Relaxed structures: Ca4MgAg3

In Ca4MgAg3, one Ag atom in 12 (site 2 of 3) was replaced by Li or Au. All runs used one cell of 32 atoms, in which the atoms and the lattice relaxed.

Ca4MgAg3 (P4/mmm), relaxed in r2SCAN:
{"group": "P4/mmm", "cell": {"a": 5.259, "c": 7.627}, "sites": [["Ag", "1b", 0, 0, 0.5], ["Ag", "1c", 0.5, 0.5, 0], ["Ag", "1d", 0.5, 0.5, 0.5], ["Ca", "4i", 0, 0.5, 0.2613], ["Mg", "1a", 0, 0, 0]]}

Ca4MgAg3 (P4/mmm), relaxed in PBEsol:
{"group": "P4/mmm", "cell": {"a": 5.189, "c": 7.542}, "sites": [["Ag", "1b", 0, 0, 0.5], ["Ag", "1c", 0.5, 0.5, 0], ["Ag", "1d", 0.5, 0.5, 0.5], ["Ca", "4i", 0, 0.5, 0.262], ["Mg", "1a", 0, 0, 0]]}

Ca4MgAg3 (P4/mmm), relaxed in r2SCAN+D3(BJ):
{"group": "P4/mmm", "cell": {"a": 5.222, "c": 7.505}, "sites": [["Ag", "1b", 0, 0, 0.5], ["Ag", "1c", 0.5, 0.5, 0], ["Ag", "1d", 0.5, 0.5, 0.5], ["Ca", "4i", 0, 0.5, 0.2608], ["Mg", "1a", 0, 0, 0]]}

Ca4MgAg3 (P4/mmm), relaxed in HSE06:
{"group": "P4/mmm", "cell": {"a": 5.322, "c": 7.785}, "sites": [["Ag", "1b", 0, 0, 0.5], ["Ag", "1c", 0.5, 0.5, 0], ["Ag", "1d", 0.5, 0.5, 0.5], ["Ca", "4i", 0, 0.5, 0.2603], ["Mg", "1a", 0, 0, 0]]}

Li substituting for Ag (site 2 of 3) in Ca4MgAg3 (P4/mmm), 1 in 12, relaxed in r2SCAN:
{"group": "I4/mmm", "cell": {"a": 10.561, "c": 15.37}, "sites": [["Ag", "2a", 0, 0, 0], ["Ag", "4c", 0, 0.5, 0], ["Ag", "4d", 0, 0.5, 0.25], ["Ag", "4e", 0, 0, 0.2542], ["Ag", "8f", 0.25, 0.25, 0.25], ["Ca", "16n", 0, 0.2477, 0.1291], ["Ca", "16n", 0, 0.2572, 0.365], ["Li", "2b", 0, 0, 0.5], ["Mg", "8h", 0.2458, 0.2458, 0.5]]}

Li substituting for Ag (site 2 of 3) in Ca4MgAg3 (P4/mmm), 1 in 12, relaxed in PBEsol:
{"group": "I4/mmm", "cell": {"a": 10.43, "c": 15.162}, "sites": [["Ag", "2b", 0, 0, 0.5], ["Ag", "4c", 0, 0.5, 0], ["Ag", "4d", 0, 0.5, 0.25], ["Ag", "4e", 0, 0, 0.2457], ["Ag", "8f", 0.25, 0.25, 0.25], ["Ca", "16n", 0, 0.2479, 0.3702], ["Ca", "16n", 0, 0.2568, 0.1347], ["Li", "2a", 0, 0, 0], ["Mg", "8h", 0.2466, 0.2466, 0]]}

Li substituting for Ag (site 2 of 3) in Ca4MgAg3 (P4/mmm), 1 in 12, relaxed in r2SCAN+D3(BJ):
{"group": "I4/mmm", "cell": {"a": 10.494, "c": 15.1}, "sites": [["Ag", "2a", 0, 0, 0], ["Ag", "4c", 0, 0.5, 0], ["Ag", "4d", 0, 0.5, 0.25], ["Ag", "4e", 0, 0, 0.2548], ["Ag", "8f", 0.25, 0.25, 0.25], ["Ca", "16n", 0, 0.2475, 0.1292], ["Ca", "16n", 0, 0.2567, 0.366], ["Li", "2b", 0, 0, 0.5], ["Mg", "8h", 0.2466, 0.2466, 0.5]]}

Li substituting for Ag (site 2 of 3) in Ca4MgAg3 (P4/mmm), 1 in 12, relaxed in HSE06:
{"group": "I4/mmm", "cell": {"a": 10.682, "c": 15.676}, "sites": [["Ag", "2a", 0, 0, 0], ["Ag", "4c", 0, 0.5, 0], ["Ag", "4d", 0, 0.5, 0.25], ["Ag", "4e", 0, 0, 0.2535], ["Ag", "8f", 0.25, 0.25, 0.25], ["Ca", "16n", 0, 0.2483, 0.1287], ["Ca", "16n", 0, 0.2562, 0.366], ["Li", "2b", 0, 0, 0.5], ["Mg", "8h", 0.2456, 0.2456, 0.5]]}

Au substituting for Ag (site 2 of 3) in Ca4MgAg3 (P4/mmm), 1 in 12, relaxed in r2SCAN:
{"group": "I4/mmm", "cell": {"a": 10.51, "c": 15.168}, "sites": [["Ag", "2a", 0, 0, 0], ["Ag", "4c", 0, 0.5, 0], ["Ag", "4d", 0, 0.5, 0.25], ["Ag", "4e", 0, 0, 0.2478], ["Ag", "8f", 0.25, 0.25, 0.25], ["Au", "2b", 0, 0, 0.5], ["Ca", "16n", 0, 0.2454, 0.3724], ["Ca", "16n", 0, 0.2515, 0.132], ["Mg", "8h", 0.2465, 0.2465, 0]]}

Au substituting for Ag (site 2 of 3) in Ca4MgAg3 (P4/mmm), 1 in 12, relaxed in PBEsol:
{"group": "I4/mmm", "cell": {"a": 10.367, "c": 15.017}, "sites": [["Ag", "2a", 0, 0, 0], ["Ag", "4c", 0, 0.5, 0], ["Ag", "4d", 0, 0.5, 0.25], ["Ag", "4e", 0, 0, 0.248], ["Ag", "8f", 0.25, 0.25, 0.25], ["Au", "2b", 0, 0, 0.5], ["Ca", "16n", 0, 0.246, 0.3716], ["Ca", "16n", 0, 0.2512, 0.132], ["Mg", "8h", 0.2473, 0.2473, 0]]}

Au substituting for Ag (site 2 of 3) in Ca4MgAg3 (P4/mmm), 1 in 12, relaxed in r2SCAN+D3(BJ):
{"group": "I4/mmm", "cell": {"a": 10.43, "c": 14.944}, "sites": [["Ag", "2a", 0, 0, 0], ["Ag", "4c", 0, 0.5, 0], ["Ag", "4d", 0, 0.5, 0.25], ["Ag", "4e", 0, 0, 0.2475], ["Ag", "8f", 0.25, 0.25, 0.25], ["Au", "2b", 0, 0, 0.5], ["Ca", "16n", 0, 0.2457, 0.3722], ["Ca", "16n", 0, 0.2515, 0.1314], ["Mg", "8h", 0.2472, 0.2472, 0]]}

Au substituting for Ag (site 2 of 3) in Ca4MgAg3 (P4/mmm), 1 in 12, relaxed in HSE06:
{"group": "I4/mmm", "cell": {"a": 10.641, "c": 15.45}, "sites": [["Ag", "2a", 0, 0, 0], ["Ag", "4c", 0, 0.5, 0], ["Ag", "4d", 0, 0.5, 0.25], ["Ag", "4e", 0, 0, 0.248], ["Ag", "8f", 0.25, 0.25, 0.25], ["Au", "2b", 0, 0, 0.5], ["Ca", "16n", 0, 0.245, 0.3732], ["Ca", "16n", 0, 0.2511, 0.1312], ["Mg", "8h", 0.2466, 0.2466, 0]]}
